Relaxed structures: Sn3GeO4

In a sheet of Sn3GeO4, every O atom was replaced by S, Se or Te. Each began in the structure of Sn3GeO4, and the atoms and the in-plane lattice relaxed within its symmetry.

A sheet of Sn3GeO4, unstable to distortion according to a learned potential, relaxed in PBE (VASP):
8
Lattice="5.3578 0 0 0 5.3578 0 0 0 15.3675" pbc="T T F"
Sn 4.018 2.679 6.474
Ge 1.339 0 6.686
O 0.023 1.316 7.683
O 2.656 1.316 7.683
O 0.023 4.042 7.683
O 2.656 4.042 7.683
Sn 4.018 0 8.883
Sn 1.339 2.679 8.883

A sheet of Sn3GeS4, unstable to distortion according to a learned potential, relaxed in PBE (VASP):
8
Lattice="6.8481 0 0 0 6.8481 0 0 0 15.9088" pbc="T T F"
Sn 5.136 3.424 6.758
Ge 1.712 0 6.979
S 0.026 1.686 7.952
S 3.398 1.686 7.952
S 0.026 5.162 7.952
S 3.398 5.162 7.952
Sn 5.136 0 9.187
Sn 1.712 3.424 9.187

A sheet of Sn3GeSe4, unstable to distortion according to a learned potential, relaxed in PBE (VASP):
8
Lattice="7.226 0 0 0 7.226 0 0 0 16.0628" pbc="T T F"
Sn 5.419 3.613 6.809
Ge 1.806 0 7.032
Se 0.026 1.78 8.028
Se 3.587 1.78 8.028
Se 0.026 5.446 8.028
Se 3.587 5.446 8.028
Sn 5.419 0 9.299
Sn 1.806 3.613 9.299

A sheet of Sn3GeTe4, unstable to distortion according to a learned potential, relaxed in PBE (VASP):
8
Lattice="7.8167 0 0 0 7.8167 0 0 0 16.3157" pbc="T T F"
Sn 5.862 3.908 6.901
Ge 1.954 0 7.133
Te 0.028 1.926 8.154
Te 3.88 1.926 8.154
Te 0.028 5.89 8.154
Te 3.88 5.89 8.154
Sn 5.862 0 9.469
Sn 1.954 3.908 9.469
